Crystal record: CrTa2NbN4 (R3m)

CrTa2NbN4 was derived from CrV2NbN4 (R3m; itself made from NbN by substitution) by replacing V by Ta.

Structure relaxed by r2SCAN in the program VASP. Relaxed separately: PBEsol (VASP) and the machine-learned potential MACE-MPA-0.

Computing times, on virtual CPUs of a shared Intel Xeon server
Method | k-points | One run
r2SCAN (VASP) | 14×14×14 | not given
PBEsol (VASP) | 14×14×14 | not given
OFR2 (VASP) | 14×14×14 | not given
MACE-MPA-0 | n/a | under 1 s on 1 CPU
PBEsol+DMFT (w2dynamics) | 12×12×12 | 22 min on 8 CPUs
One run is the wall time to compute the 8-atom cell from scratch, at fixed geometry with those k-points, plus any analysis of its bands, orbitals and charges, which differs between methods. DMFT's k-points and times are for primitive cells, which can have fewer atoms, and one run covers its bands and all the iterations of its loop.

A machine-learned potential finds that this structure, once disturbed, distorts and gains at least 43 meV per atom. r2SCAN tends to overstate a metal's moments. The density of states is a broadened average over interpolated bands, and can be 20% or more from the value at the Fermi level itself. The spins were started parallel, and another order may lie lower. A review of the runs doubts the spin moment per atom, density of states, formation energy and volume per atom from PBEsol (VASP), as this method may have relaxed the cell to another structure than the given one.

The crystal is trigonal (R3m). Its primitive cell in fractional coordinates:
a, b, c = 3.07, 3.07, 10.284 Å; α, β, γ = 98.58°, 98.58°, 60°
N 0.9981 0.9981 0.9944
N 0.2549 0.2549 0.7647
N 0.4984 0.4984 0.4951
N 0.7493 0.7493 0.2478
Ta 0.124 0.124 0.372
Ta 0.3746 0.3746 0.1239
Cr 0.6244 0.6244 0.8733
Nb 0.8763 0.8763 0.6288

At 0 K, MACE-MPA-0 finds it unstable, with imaginary vibration at the zone centre (down to 47i cm⁻¹).

Formation energy (eV/atom): r2SCAN gives −0.970, PBEsol gives −0.971, MACE-MPA-0 gives −0.816
Spin moment per atom (μB): r2SCAN gives 0.34, PBEsol gives 0.03
Volume per atom (Å³): r2SCAN gives 10.33, PBEsol gives 10.10, MACE-MPA-0 gives 10.32
Density of states at E_F (states/eV per atom): r2SCAN gives 0.38, PBEsol gives 0.38

It has no band gap in r2SCAN. RPA@PBEsol in the program VASP has no result, as its orbitals don't keep the cell's spin state. Dynamical mean-field theory (PBEsol+DMFT in w2dynamics; U = 5.7 eV and J = 0.7 eV on Cr d; U = 3.1 eV and J = 0.48 eV on Nb d; a static U of 6 eV on N p) describes the paramagnet at 600 K. Such results depend on U and J, and some true Mott insulators stay metals. The paramagnet is a bad metal, in which d electrons of Cr scatter too strongly to form quasiparticles, so it has no mass enhancement. It has unscreened d moments of up to 2.5 μB.